Triclinic Zr6TeSSe10 from first principles

Zr6TeSSe10 was modelled from Pt3SSe5 (Cm; itself made from PtSe2 by substitution) by replacing Pt by Zr, then replacing 50% of the S by Te in an ordered pattern.

VASP relaxed the cell in r2SCAN+rVV10, with PBE PAW potentials (S, Se, Zr_sv, Te), a 450 eV cutoff, Gaussian smearing of 0.1 eV. That geometry also served for the hybrid HSE06 (VASP).

Computing times, on virtual CPUs of a shared Intel Xeon server
Method | k-points | One run
r2SCAN+rVV10 (VASP) | 5×5×4 | not given
TASK (GPAW) | 5×5×4 | 28 min on 8 CPUs
TPSSh (VASP) | 2×2×2 | not given
HSE06 (VASP) | 2×2×2 | not given
One run is the wall time to compute the 18-atom cell from scratch, at fixed geometry with those k-points, plus any analysis of its bands, orbitals and charges, which differs between methods. Semilocal runs correct the energies, forces and stresses of TPSSh (VASP) and HSE06 (VASP) for a coarse k-mesh, and a single run's time leaves them out.

Spin-orbit coupling is left out of the properties listed below, though the crystal holds Te. The formation energy's elemental references include the S8 molecule. The HSE06 k-mesh is coarse, which can put its gap about 0.05 eV off.

The crystal is triclinic (P1). Its primitive cell in fractional coordinates:
a, b, c = 7.331, 7.595, 9.846 Å; α, β, γ = 67.22°, 98.32°, 75.1°
Te 0.3609 0.3333 0.652
S 0.4089 0.8325 0.6292
Se 0.6122 0.666 0.3604
Se 0.6119 0.1684 0.3604
Se 0.0558 0.8333 0.3056
Se 0.0567 0.3318 0.3063
Se 0.9399 0.1684 0.6929
Se 0.9493 0.6657 0.6962
Se 0.2762 0.6708 0.0232
Se 0.2787 0.1649 0.0304
Se 0.7223 0.3338 0.9726
Se 0.7228 0.8314 0.9732
Zr 0.9991 0.0006 0.0003
Zr 0.9998 0.499 0.0011
Zr 0.3356 0.5026 0.327
Zr 0.333 0.9982 0.3368
Zr 0.6692 0.505 0.6661
Zr 0.6678 0.9943 0.6662

Property | Method and value
Band gap (eV) | r2SCAN+rVV10 gives 0.51, HSE06 gives 0.87
Formation energy (eV/atom) | r2SCAN+rVV10 gives −1.551
Volume per atom (Å³) | r2SCAN+rVV10 gives 26.10
Harmonic-mean electron mass (m_e) | r2SCAN+rVV10 gives 0.497

In r2SCAN+rVV10 the gap is indirect; the valence edge is mainly Se p; the conduction edge is mainly Zr d. Rev-vdW-DF2 in the program VASP disagrees on the band gap, giving 0.08 eV. The tight-binding model GFN1-xTB has no result, as it relaxes the crystal to another structure.